Crystal record: IrCoGe2 (P21)

The starting structure is that of CoSi (P2_13), with Si replaced by Ge and half of the Co replaced by Ir in one ordered arrangement.

The DFT code relaxed the cell in PBE, with the DFT code's soft PAW datasets, plane waves to 420 eV, Gaussian smearing of 0.1 eV. That geometry also served for the hybrid HSE06. A copy was also relaxed with the machine-learned potential MACE-MPA-0 and r2SCAN.

Computing times, on virtual CPUs of a shared Intel Xeon (Granite Rapids) server
Method | k-points | One run
PBE | 7×7×7 | 4.1 min on 1 CPU
r2SCAN | 7×7×7 | 4.4 min on 1 CPU
HSE06 | 4×4×4 | 4.3 min on 2 CPUs
MACE-MPA-0 | n/a | under 1 s on 1 CPU
One run is the wall time to compute the 8-atom cell from scratch, at fixed geometry with those k-points, plus any analysis of its bands, orbitals and charges, which differs between methods.

The properties listed below are for a state with no moment on Co. Spin-orbit coupling is left out of the properties listed below, though the crystal holds Ir.

Monoclinic, P21 (No. 4), with a = 4.834 Å, b = 4.830 Å, c = 4.846 Å, β = 90.5°
Co 2a (0.369, 0.122, 0.380)
Ge 2a (0.412, 0.662, 0.185), 2a (0.090, 0.839, 0.653)
Ir 2a (0.129, 0.377, 0.871)

At 0 K, PBE finds no imaginary vibration at the zone centre.

Property | PBE | HSE06 | MACE-MPA-0 | r2SCAN
Band gap (eV) | 0.00 | 0.11 | n/a | 0.00
Formation energy (eV/atom) | −0.163 | n/a | −0.194 | −0.079
Volume per atom (Å³) | 14.14 | n/a | 13.87 | 13.81
Bulk modulus (GPa) | 107 | n/a | 123 | n/a
Shear modulus (GPa) | 45 | n/a | 54 | n/a
Highest TO phonon at Γ (cm⁻¹) | 285 | n/a | 276 | n/a

It has no band gap in PBE.